Computed properties of Na2Y2Sn7Sb (Cm)

This crystal was modelled from NaYSb4 (Pm; itself made from CaSb2 by substitution) by replacing 87.5% of the Sb by Sn in an ordered pattern.

How was it computed?
Structure relaxed by PBEsol in the program VASP. Relaxed separately: the machine-learned potential PET-MAD-S 1.6.

Computing times, on virtual CPUs of a shared server
Method | k-points | One run
PBEsol (VASP) | 6×6×4 | 3.2 min on 6 CPUs
r2SCAN (VASP) | 6×6×4 | 7.4 min on 8 CPUs
PET-MAD-S 1.6 | n/a | under 1 s on 1 CPU
One run is the wall time to compute the 12-atom cell from scratch, at fixed geometry with those k-points, plus any analysis of its bands, orbitals and charges, which differs between methods.

The density of states is a broadened average over interpolated bands, and can be 20% or more from the value at the Fermi level itself. In a related crystal, the density of states within 0.4 eV of E_F still moved on a denser k-mesh.

Where are the atoms?
Monoclinic, Cm (No. 8), with a = 9.091 Å, b = 8.738 Å, c = 8.048 Å, β = 106.1°
Na 4b (0.046, 0.260, 0.689)
Y 2a (0.952, 0, 0.315), 2a (0.456, 0, 0.311)
Sb 2a (0.633, 0, 0.023)
Sn 2a (0.131, 0, 0.014), 4b (0.372, 0.252, 0.988), 2a (0.274, 0, 0.636), 2a (0.788, 0, 0.629), 4b (0.215, 0.246, 0.360)

What is known of its stability?
At 0 K, PET-MAD-S 1.6 finds almost no stiffness against one strain. Its PBEsol energy of mixing from NaYSb4 and NaYSn4 in the Amm2 structure is +4 meV/atom.

What does the calculation predict?
Property | Method and value
Formation energy (eV/atom) | PBEsol gives −0.372, PET-MAD-S 1.6 gives −0.354
Volume per atom (Å³) | PBEsol gives 25.59, PET-MAD-S 1.6 gives 26.81
Density of states within 0.4 eV of E_F (states/eV per atom) | PBEsol gives 0.53

It has no band gap in PBEsol, and the states at the Fermi level are mainly Sn p and Y d.